Crystal record: FeIn2S4 (I-4)

FeIn2S4 was derived from MnGa2S4 (I-4) by replacing Ga by In, then replacing Mn by Fe.

We optimised the atoms and lattice with plane-wave PBEsol in GPAW, keeping the symmetry. For comparison we relaxed it with the machine-learned potential PET-OMat-S.

Computing times, on virtual CPUs of a shared Intel Xeon server
Method | k-points | One run
PBEsol (GPAW) | 9×9×9 | 3.7 min on 8 CPUs
PET-OMat-S | n/a | under 1 s on 1 CPU
One run is the wall time to compute the 7-atom cell from scratch, at fixed geometry with those k-points, plus any analysis of its bands, orbitals and charges, which differs between methods.

The formation energy's elemental references include the S8 molecule. The density of states is a broadened average over interpolated bands, and can be 20% or more from the value at the Fermi level itself. Bulk FeIn2S4 was computed with parallel spins. At its relaxed geometry under PBEsol, one antiparallel start ends about 20 meV per magnetic atom higher, and no other order was tried.

The crystal is tetragonal, I-4 (No. 82), with a = 5.446 Å, c = 11.003 Å. Its sites are S 8g (0.215, 0.247, 0.1233); Fe 2c (0, 1/2, 1/4); In 2d (1/2, 0, 1/4), 2b (0, 0, 1/2).

At 0 K, PET-OMat-S finds no imaginary vibration in a supercell of 56 atoms.

Property | PBEsol | PET-OMat-S
Formation energy (eV/atom) | −0.454 | −0.461
Spin moment per atom (μB) | 0.57 | n/a
Volume per atom (Å³) | 23.31 | 24.76
Bulk modulus (GPa) | n/a | 33
Density of states at E_F (states/eV per atom) | 0.52 | n/a

It has no band gap in PBEsol, and the states at the Fermi level are mainly Fe d. Local-orbital LDA in the program CP2K has no result, as it didn't converge within the allowed steps.

A sample of this composition has been made, with a cell that fits Fd-3m (Wyżga et al., 2020).